Crystal record: BaCdIn3 (I4mm)

This crystal was modelled from BaMgIn3 (I4mm) by replacing Mg by Cd.

Method
Structure relaxed by r2SCAN in our DFT code. Relaxed separately: the hybrid HSE06 (our DFT code).

Computing times, on virtual CPUs of a shared AMD EPYC server
Method | k-points | One run
r2SCAN (our DFT code) | 9×9×9 | 84 s on 1 CPU
MS-B86bl (VASP) | 9×9×9 | not given
r2SCAN+rVV10 (our DFT code) | 9×9×9 | 51 s on 1 CPU
HSE06 (our DFT code) | 7×7×7 | 60 s on 6 CPUs
HSEsol (our DFT code) | 7×7×7 | 58 s on 6 CPUs
One run is the wall time to compute the 5-atom cell from scratch, at fixed geometry with those k-points, plus any analysis of its bands, orbitals and charges, which differs between methods.

The plasma energy is the unscreened one, from the bands' slopes on the Fermi surface, which was sampled on a fine grid of its own, and not on the k-mesh. It is not the plasmon's energy, which is shifted by transitions between bands. Among metals that have been measured, Drude fits to optical data mostly come within 10% of such values for simple and noble metals. They are up to about 40% lower for transition metals and their compounds, and lower still for strongly correlated ones. The mean over directions is a root mean square, and can be far from the value in any one direction: here the values in the basal plane and along c differ by a factor of up to 1.5. The resistivity is only the part that phonons cause in a perfect, ordered crystal, by the Boltzmann equation with harmonic phonons and no thermal expansion. In tests, half of 74 compounds measured 1.1 to 2 times r2SCAN's value, or 1.2 to 2.1 times PBEsol's, in part from their defects. A quarter measured more, carbides often several times as much, and a few about a third less than was computed. The mean over directions is the inverse of the mean conductivity, and is near a polycrystal's value. HSE06 tends to make a metal's bands too wide and its moments too large, so a GGA is often nearer to measurement.

Structure
{"space_group": "I4mm (No. 107)", "abc_angstrom": [4.873, 4.873, 12.411], "angles": [90, 90, 90], "sites": [["Cd", "2a", 0, 0, 0.6161], ["In", "2a", 0, 0, 0.3887], ["In", "4b", 0, 0.5, 0.249], ["Ba", "2a", 0, 0, 0.0035]]}

Properties
Property | Method and value
Formation energy (eV/atom) | r2SCAN gives −0.486, HSE06 gives −0.436
Volume per atom (Å³) | r2SCAN gives 29.48, HSE06 gives 29.60
Resistivity from phonons at 300 K (mean over directions), in μΩ cm | r2SCAN gives 24.5
Drude plasma energy (mean over directions), in eV | r2SCAN gives 4.82

It has no band gap in r2SCAN. It has none in HSE06 or HSEsol either. Local-orbital rev-vdW-DF2 in the program CP2K has no result, as it failed a test of convergence.

Stability
At 0 K, r2SCAN finds no imaginary vibration in a supercell of 135 atoms.